Relaxed structures: WMoS3Se

Biaxial strain was applied to WMoS3Se in the (100) plane. Positive strain is tensile. Indices refer to the conventional cell of the ordered crystal (Cm). On the hexagonal axes of the simpler crystal in which Mo and W aren't told apart, (100) is of the type {0001}. The atoms and the rest of the lattice relaxed, so that the only stress is the imposed one.

WMoS3Se (Cm), relaxed in PBE+D3(BJ) (VASP):
{"group": "Cm", "cell": {"a": 25.13, "b": 3.182, "c": 5.513, "beta": 102.67}, "sites": [["Mo", "2a", 0.1262, 0.5, 0.9606], ["Mo", "2a", 0.3714, 0, 0.3704], ["S", "2a", 0.0626, 0, 0.063], ["S", "2a", 0.0627, 0.5, 0.5626], ["S", "2a", 0.1898, 0.5, 0.6899], ["S", "2a", 0.1899, 0, 0.19], ["S", "2a", 0.3082, 0, 0.6413], ["S", "2a", 0.3082, 0.5, 0.1416], ["Se", "2a", 0.4417, 0, 0.7744], ["Se", "2a", 0.4418, 0.5, 0.2755], ["W", "2a", 0.1263, 0, 0.4586], ["W", "2a", 0.3711, 0.5, 0.872]]}

WMoS3Se (Cm), -1% biaxial strain in the (100) plane, relaxed in PBE+D3(BJ) (VASP):
{"group": "Cm", "cell": {"a": 25.203, "b": 3.151, "c": 5.458, "beta": 102.5}, "sites": [["Mo", "2a", 0.1286, 0.5, 0.6295], ["Mo", "2a", 0.3738, 0, 0.0395], ["S", "2a", 0.192, 0, 0.8584], ["S", "2a", 0.1921, 0.5, 0.3591], ["S", "2a", 0.3099, 0, 0.3097], ["S", "2a", 0.3099, 0.5, 0.81], ["S", "2a", 0.4375, 0, 0.4375], ["S", "2a", 0.4376, 0.5, 0.9374], ["Se", "2a", 0.0579, 0, 0.7241], ["Se", "2a", 0.0581, 0.5, 0.2254], ["W", "2a", 0.1289, 0, 0.128], ["W", "2a", 0.3737, 0.5, 0.5413]]}

WMoS3Se (Cm), -2% biaxial strain in the (100) plane, relaxed in PBE+D3(BJ) (VASP):
{"group": "Cm", "cell": {"a": 25.273, "b": 3.119, "c": 5.402, "beta": 102.33}, "sites": [["Mo", "2a", 0.1262, 0.5, 0.292], ["Mo", "2a", 0.3714, 0, 0.3722], ["S", "2a", 0.0622, 0, 0.0623], ["S", "2a", 0.0623, 0.5, 0.5621], ["S", "2a", 0.1903, 0, 0.1905], ["S", "2a", 0.1903, 0.5, 0.6899], ["S", "2a", 0.3077, 0, 0.975], ["S", "2a", 0.3077, 0.5, 0.4741], ["Se", "2a", 0.4422, 0, 0.1095], ["Se", "2a", 0.4423, 0.5, 0.6083], ["W", "2a", 0.1263, 0, 0.7938], ["W", "2a", 0.3711, 0.5, 0.8703]]}

WMoS3Se (Cm), -3% biaxial strain in the (100) plane, other dimensions held, relaxed in PBE+D3(BJ) (VASP):
{"group": "Cm", "cell": {"a": 25.093, "b": 3.087, "c": 5.347, "beta": 102.29}, "sites": [["Mo", "2a", 0.1262, 0.5, 0.9604], ["Mo", "2a", 0.3713, 0, 0.3706], ["S", "2a", 0.0614, 0, 0.0613], ["S", "2a", 0.0614, 0.5, 0.5618], ["S", "2a", 0.1912, 0, 0.1907], ["S", "2a", 0.1912, 0.5, 0.6917], ["S", "2a", 0.3068, 0, 0.6394], ["S", "2a", 0.3068, 0.5, 0.1408], ["Se", "2a", 0.4431, 0, 0.7755], ["Se", "2a", 0.4432, 0.5, 0.2771], ["W", "2a", 0.1263, 0, 0.4588], ["W", "2a", 0.3711, 0.5, 0.8718]]}
